Relaxed structures: CdSb

Films of CdSb were cut with (001), (010) or (100) faces. Each has the bulk's composition, and bare surfaces. The in-plane lattice was held at the bulk's, and all atoms relaxed.

The (001) surface of CdSb (Pbca), 12.7 Å film, relaxed in LDA (VASP):
24
Lattice="6.3878 0 0 0 8.1577 0 0 0 23.7037" pbc="T T F"
Sb 0.771 3.673 6.542
Sb 2.423 7.752 6.542
Cd 0.181 1.142 7.354
Cd 3.013 5.221 7.354
Sb 4.096 0.687 8.544
Sb 5.486 4.766 8.544
Cd 2.429 2.863 8.825
Cd 0.765 6.942 8.825
Cd 6.012 3.101 10.689
Cd 3.569 7.179 10.689
Sb 0.92 0.638 10.973
Sb 2.274 4.717 10.973
Sb 4.114 3.441 12.731
Sb 5.468 7.52 12.731
Cd 2.818 0.978 13.015
Cd 0.375 5.057 13.015
Cd 5.623 1.216 14.879
Cd 3.959 5.295 14.879
Sb 0.902 3.392 15.16
Sb 2.292 7.471 15.16
Cd 3.375 2.936 16.349
Cd 6.207 7.015 16.349
Sb 3.964 0.406 17.162
Sb 5.617 4.484 17.162

The (001) surface of CdSb (Pbca), 12.7 Å film, relaxed in vdW-DF-cx (SIESTA):
24
Lattice="6.5071 0 0 0 8.3492 0 0 0 23.7037" pbc="T T F"
Sb 0.779 3.763 6.441
Sb 2.475 7.938 6.441
Cd 0.173 1.174 7.292
Cd 3.08 5.348 7.292
Sb 4.156 0.684 8.498
Sb 5.604 4.859 8.498
Cd 2.457 2.901 8.778
Cd 0.796 7.076 8.778
Cd 6.089 3.104 10.653
Cd 3.672 7.279 10.653
Sb 0.948 0.628 10.96
Sb 2.306 4.802 10.96
Sb 4.201 3.547 12.743
Sb 5.559 7.722 12.743
Cd 2.835 1.071 13.051
Cd 0.418 5.245 13.051
Cd 5.711 1.273 14.926
Cd 4.05 5.448 14.926
Sb 0.903 3.49 15.205
Sb 2.351 7.665 15.205
Cd 3.427 3.001 16.412
Cd 6.334 7.175 16.412
Sb 4.032 0.411 17.263
Sb 5.728 4.586 17.263

The (010) surface of CdSb (Pbca), 12.2 Å film, relaxed in vdW-DF-cx (SIESTA):
24
Lattice="6.5071 0 0 0 8.5855 0 0 0 23.0632" pbc="T T F"
Sb 0.748 5.258 6.356
Sb 4.001 7.621 6.356
Cd 5.932 0.811 7.278
Cd 2.678 3.482 7.278
Sb 2.287 0.74 7.918
Sb 5.54 3.552 7.918
Cd 3.877 5.982 8.629
Cd 0.623 6.896 8.629
Cd 3.539 1.106 10.417
Cd 0.285 3.187 10.417
Sb 2.335 5.244 10.95
Sb 5.588 7.634 10.95
Sb 0.919 0.951 12.113
Sb 4.172 3.342 12.113
Cd 6.222 5.399 12.647
Cd 2.968 7.479 12.647
Cd 5.884 1.689 14.434
Cd 2.63 2.604 14.434
Sb 0.967 5.033 15.145
Sb 4.22 7.845 15.145
Cd 3.829 5.104 15.785
Cd 0.575 7.774 15.785
Sb 2.506 0.965 16.707
Sb 5.759 3.328 16.707

The (100) surface of CdSb (Pbca), 12.8 Å film, relaxed in LDA (VASP):
32
Lattice="8.4689 0 0 0 8.1577 0 0 0 24.3653" pbc="T T F"
Sb 0.912 4.721 6.166
Sb 5.146 7.515 6.166
Cd 6.885 1.022 7.441
Cd 2.65 3.057 7.441
Cd 5.562 5.424 7.904
Cd 1.327 6.812 7.904
Sb 3.452 0.512 8.13
Sb 7.686 3.567 8.13
Sb 3.466 4.691 9.712
Sb 7.7 7.545 9.712
Cd 5.331 0.909 10.273
Cd 1.097 3.17 10.273
Cd 7.323 5.038 10.845
Cd 3.088 7.198 10.845
Sb 0.946 0.682 11.541
Sb 5.181 3.397 11.541
Sb 0.946 4.761 12.825
Sb 5.181 7.476 12.825
Cd 7.323 0.959 13.52
Cd 3.088 3.12 13.52
Cd 5.331 4.988 14.092
Cd 1.097 7.248 14.092
Sb 3.466 0.613 14.654
Sb 7.7 3.466 14.654
Sb 3.452 4.591 16.235
Sb 7.686 7.645 16.235
Cd 5.562 1.346 16.462
Cd 1.327 2.733 16.462
Cd 6.885 5.101 16.924
Cd 2.65 7.135 16.924
Sb 0.912 0.642 18.199
Sb 5.146 3.437 18.199

The (100) surface of CdSb (Pbca), 12.8 Å film, relaxed in r2SCAN (VASP):
32
Lattice="8.6444 0 0 0 8.3287 0 0 0 24.3653" pbc="T T F"
Sb 0.92 4.785 6.049
Sb 5.242 7.708 6.049
Cd 7.046 1.074 7.284
Cd 2.724 3.09 7.284
Cd 5.678 5.538 7.762
Cd 1.356 6.955 7.762
Sb 3.53 0.513 8.04
Sb 7.852 3.652 8.04
Sb 3.539 4.778 9.636
Sb 7.861 7.716 9.636
Cd 5.442 0.938 10.241
Cd 1.12 3.226 10.241
Cd 7.479 5.185 10.853
Cd 3.157 7.308 10.853
Sb 0.944 0.661 11.485
Sb 5.266 3.503 11.485
Sb 0.944 4.825 12.881
Sb 5.266 7.668 12.881
Cd 7.479 1.021 13.513
Cd 3.157 3.143 13.513
Cd 5.442 5.102 14.124
Cd 1.12 7.391 14.124
Sb 3.539 0.613 14.729
Sb 7.861 3.551 14.729
Sb 3.53 4.677 16.325
Sb 7.852 7.816 16.325
Cd 5.678 1.373 16.604
Cd 1.356 2.791 16.604
Cd 7.046 5.238 17.081
Cd 2.724 7.255 17.081
Sb 0.92 0.621 18.317
Sb 5.242 3.543 18.317

The (100) surface of CdSb (Pbca), 12.8 Å film, relaxed in vdW-DF-cx (SIESTA):
32
Lattice="8.5855 0 0 0 8.3492 0 0 0 24.3653" pbc="T T F"
Sb 0.878 4.783 6.031
Sb 5.171 7.741 6.031
Cd 6.98 1.096 7.277
Cd 2.687 3.078 7.277
Cd 5.676 5.648 7.824
Cd 1.384 6.876 7.824
Sb 3.478 0.503 8.094
Sb 7.771 3.672 8.094
Sb 3.538 4.775 9.632
Sb 7.83 7.749 9.632
Cd 5.4 0.906 10.244
Cd 1.107 3.269 10.244
Cd 7.405 5.271 10.928
Cd 3.112 7.253 10.928
Sb 0.987 0.709 11.503
Sb 5.28 3.466 11.503
Sb 0.987 4.883 12.863
Sb 5.28 7.641 12.863
Cd 7.405 1.097 13.437
Cd 3.112 3.078 13.437
Cd 5.4 5.08 14.121
Cd 1.107 7.444 14.121
Sb 3.538 0.6 14.733
Sb 7.83 3.574 14.733
Sb 3.478 4.677 16.271
Sb 7.771 7.847 16.271
Cd 5.676 1.473 16.541
Cd 1.384 2.702 16.541
Cd 6.98 5.271 17.089
Cd 2.687 7.253 17.089
Sb 0.878 0.608 18.334
Sb 5.171 3.566 18.334
